Relaxed structures: Cd3SSeTe

Films of Cd3SSeTe with (010) faces were cut to different thicknesses. Each has the bulk's composition, and bare surfaces. Indices refer to the conventional cell of the ordered crystal (Cm). The in-plane lattice was held at the bulk's, and all atoms relaxed.

The (010) surface of Cd3SSeTe (Cm), 4.4 Å film, relaxed in PBE (VASP):
12
Lattice="13.2694 0 0 -0.0021 6.2314 0 0 0 15.2107" pbc="T T F"
Te 13.236 1.796 5.985
Se 4.491 1.782 6.321
S 8.81 1.789 6.569
Cd 2.268 2.941 7.12
Cd 10.968 2.897 7.228
Cd 6.664 2.816 7.401
Cd 0.029 5.932 7.81
Cd 4.333 6.013 7.983
Cd 8.902 6.056 8.09
S 2.174 4.904 8.641
Se 11.125 4.898 8.89
Te 6.6 4.912 9.226

The (010) surface of Cd3SSeTe (Cm), 6.6 Å film, relaxed in PBE (VASP):
18
Lattice="13.2694 0 0 -0.0021 6.2314 0 0 0 17.4214" pbc="T T F"
Te 0.02 1.566 6.193
Se 4.377 1.575 6.354
S 8.869 1.591 6.476
Cd 6.673 2.701 6.888
Cd 10.951 2.897 6.936
Cd 2.276 3.02 6.97
Cd 0.068 0.178 8.711
Cd 4.277 0.272 8.711
Cd 8.928 0.313 8.711
S 2.214 4.877 8.711
Te 6.622 4.852 8.711
Se 11.066 4.871 8.711
Cd 6.673 2.701 10.533
Cd 10.951 2.897 10.486
Cd 2.276 3.02 10.452
S 8.869 1.591 10.945
Se 4.377 1.575 11.068
Te 0.02 1.566 11.229

The (010) surface of Cd3SSeTe (Cm), 8.8 Å film, relaxed in PBE (VASP):
24
Lattice="13.2694 0 0 -0.0021 6.2314 0 0 0 19.6321" pbc="T T F"
Te 0.011 1.611 6.079
Se 4.394 1.584 6.316
S 8.863 1.596 6.491
Cd 6.669 2.669 7.025
Cd 10.961 2.844 7.053
Cd 2.273 2.933 7.084
Cd 0.063 0.004 8.415
Cd 4.279 0.147 8.545
Cd 8.926 0.243 8.628
S 2.217 4.809 8.769
Te 6.633 4.791 8.845
Se 11.049 4.811 8.804
Te -0.001 1.676 10.787
Se 4.415 1.695 10.828
S 8.852 1.693 10.863
Cd 2.29 3.358 11.004
Cd 10.913 3.263 11.087
Cd 6.697 3.12 11.218
Cd 8.907 6.048 12.548
Cd 0.033 5.785 12.607
Cd 4.326 5.96 12.579
S 2.228 4.712 13.141
Se 11.028 4.699 13.316
Te 6.644 4.727 13.553
